Relaxed structures: MgScNi

One point defect at a time was put into MgScNi: Sc vacancy; Ni vacancy; O interstitial. The perfect cell has 24 atoms. Its lattice was held, and the atoms relaxed.

A neutral Sc vacancy in MgScNi (P4/mmm), 24-atom cell, relaxed in r2SCAN:
{"group": "I4mm", "cell": {"a": 6.382, "c": 20.787}, "sites": [["Mg", "2a", 0, 0, 0.0179], ["Mg", "2a", 0, 0, 0.4986], ["Mg", "4b", 0, 0.5, 0.4985], ["Mg", "8c", 0.2461, 0.2461, 0.2473], ["Ni", "8c", 0.2323, 0.2323, 0.5711], ["Ni", "8c", 0.2479, 0.2479, 0.9282], ["Sc", "2a", 0, 0, 0.36], ["Sc", "2a", 0, 0, 0.6418], ["Sc", "2a", 0, 0, 0.8655], ["Sc", "4b", 0, 0.5, 0.1376], ["Sc", "4b", 0, 0.5, 0.3578]]}

A neutral Sc vacancy in MgScNi (P4/mmm), 24-atom cell, relaxed in PBEsol:
{"group": "I4mm", "cell": {"a": 6.349, "c": 20.584}, "sites": [["Mg", "2a", 0, 0, 0.0175], ["Mg", "2a", 0, 0, 0.4987], ["Mg", "4b", 0, 0.5, 0.4986], ["Mg", "8c", 0.2451, 0.2451, 0.2472], ["Ni", "8c", 0.2325, 0.2325, 0.5725], ["Ni", "8c", 0.2474, 0.2474, 0.927], ["Sc", "2a", 0, 0, 0.3599], ["Sc", "2a", 0, 0, 0.6426], ["Sc", "2a", 0, 0, 0.8642], ["Sc", "4b", 0, 0.5, 0.1383], ["Sc", "4b", 0, 0.5, 0.3574]]}

A neutral Ni vacancy in MgScNi (P4/mmm), 24-atom cell, relaxed in r2SCAN:
{"group": "I4mm", "cell": {"a": 6.382, "c": 20.787}, "sites": [["Mg", "2a", 0, 0, 0.002], ["Mg", "2a", 0, 0, 0.4982], ["Mg", "4b", 0, 0.5, 0.4992], ["Mg", "8c", 0.2459, 0.2459, 0.25], ["Ni", "2a", 0, 0, 0.1663], ["Ni", "2a", 0, 0, 0.678], ["Ni", "2a", 0, 0, 0.8236], ["Ni", "4b", 0, 0.5, 0.1784], ["Ni", "4b", 0, 0.5, 0.3247], ["Sc", "8c", 0.2475, 0.2475, 0.6091], ["Sc", "8c", 0.2476, 0.2476, 0.8912]]}

A neutral Ni vacancy in MgScNi (P4/mmm), 24-atom cell, relaxed in PBEsol:
{"group": "I4mm", "cell": {"a": 6.349, "c": 20.584}, "sites": [["Mg", "2a", 0, 0, 0.0016], ["Mg", "2a", 0, 0, 0.4986], ["Mg", "4b", 0, 0.5, 0.4993], ["Mg", "8c", 0.246, 0.246, 0.2501], ["Ni", "2a", 0, 0, 0.1661], ["Ni", "2a", 0, 0, 0.6766], ["Ni", "2a", 0, 0, 0.8253], ["Ni", "4b", 0, 0.5, 0.1771], ["Ni", "4b", 0, 0.5, 0.3258], ["Sc", "8c", 0.2477, 0.2477, 0.6087], ["Sc", "8c", 0.2479, 0.2479, 0.8917]]}

A neutral O interstitial in MgScNi (P4/mmm), 24-atom cell, relaxed in r2SCAN:
{"group": "Imm2", "cell": {"a": 6.382, "b": 6.382, "c": 20.787}, "sites": [["Mg", "4c", 0.2422, 0, 0.7498], ["Mg", "4c", 0.2499, 0.5, 0.7473], ["Mg", "4d", 0, 0.2435, 0.4975], ["Mg", "4d", 0, 0.2684, 0.9963], ["Ni", "4d", 0, 0.2518, 0.8234], ["Ni", "4d", 0, 0.2531, 0.3208], ["Ni", "4d", 0, 0.2539, 0.6745], ["Ni", "4d", 0, 0.2624, 0.1795], ["O", "2a", 0, 0, 0.0397], ["Sc", "4c", 0.2376, 0, 0.1038], ["Sc", "4c", 0.244, 0.5, 0.3881], ["Sc", "4c", 0.247, 0, 0.3881], ["Sc", "4c", 0.2473, 0, 0.611]]}

A neutral O interstitial in MgScNi (P4/mmm), 24-atom cell, relaxed in PBEsol:
{"group": "Imm2", "cell": {"a": 6.349, "b": 6.349, "c": 20.584}, "sites": [["Mg", "4c", 0.2415, 0, 0.7498], ["Mg", "4c", 0.2492, 0.5, 0.7474], ["Mg", "4d", 0, 0.2441, 0.4978], ["Mg", "4d", 0, 0.2701, 0.9952], ["Ni", "4d", 0, 0.2519, 0.8249], ["Ni", "4d", 0, 0.2532, 0.6732], ["Ni", "4d", 0, 0.2538, 0.3215], ["Ni", "4d", 0, 0.2627, 0.179], ["O", "2a", 0, 0, 0.0396], ["Sc", "4c", 0.2378, 0, 0.1037], ["Sc", "4c", 0.2439, 0.5, 0.3888], ["Sc", "4c", 0.2459, 0, 0.3885], ["Sc", "4c", 0.2478, 0, 0.6103]]}
